Computed properties of Co5Ru3Si2Ge2 (Pmm2)

Co5Ru3Si2Ge2 was modelled from Co5Ni3Si2Ge2 (Pmm2; itself made from Co2Ge by substitution) by replacing Ni by Ru.

Method
The DFT code relaxed the cell in PBE, with the DFT code's soft PAW datasets, plane waves to 420 eV, Gaussian smearing of 0.1 eV. A copy was also relaxed with the machine-learned potential PET-OMat-S.

Computing times, on virtual CPUs of a shared Intel Xeon (Granite Rapids) server
Method | k-points | One run
PBE | 9×7×5 | 1.7 min on 16 CPUs
PET-OMat-S | n/a | under 1 s on 1 CPU
One run is the wall time to compute the 12-atom cell from scratch, at fixed geometry with those k-points, plus any analysis of its bands, orbitals and charges, which differs between methods.

A machine-learned potential finds that this structure, once disturbed, distorts and gains at least 97 meV per atom. The density of states is a broadened average over interpolated bands, and can be 20% or more from the value at the Fermi level itself. Bulk Co5Ru3Si2Ge2 was computed with parallel spins. At its relaxed geometry under PBE, the lower of two antiparallel starts ends within 15 meV per magnetic atom, so the true order is left open.

Structure
data_Co5Ru3Si2Ge2
_symmetry_space_group_name_H-M 'Pmm2'
_symmetry_Int_Tables_number 25
_cell_length_a 3.871
_cell_length_b 5.125
_cell_length_c 7.451
_cell_angle_alpha 90
_cell_angle_beta 90
_cell_angle_gamma 90
loop_
_atom_site_label
_atom_site_fract_x
_atom_site_fract_y
_atom_site_fract_z
Si1 0 0 0.6612
Si2 0.5 0.5 0.8564
Co1 0 0.2536 0.9832
Co2 0.5 0.5 0.1685
Co3 0.5 0 0.8209
Co4 0 0.5 0.6911
Ru1 0 0 0.3154
Ru2 0.5 0.2515 0.5226
Ge1 0.5 0 0.1229
Ge2 0 0.5 0.352

Stability
At 0 K, PET-OMat-S finds it unstable, with imaginary vibration at the zone centre (down to 120i cm⁻¹).

Properties
Formation energy (eV/atom): PBE gives −0.124, PET-OMat-S gives −0.143
Spin moment per atom (μB): PBE gives 0.10
Volume per atom (Å³): PBE gives 12.32, PET-OMat-S gives 12.31
Density of states within 0.4 eV of E_F (states/eV per atom): PBE gives 1.22

It has no band gap in PBE, and the states at the Fermi level are mainly Co d and Ru d.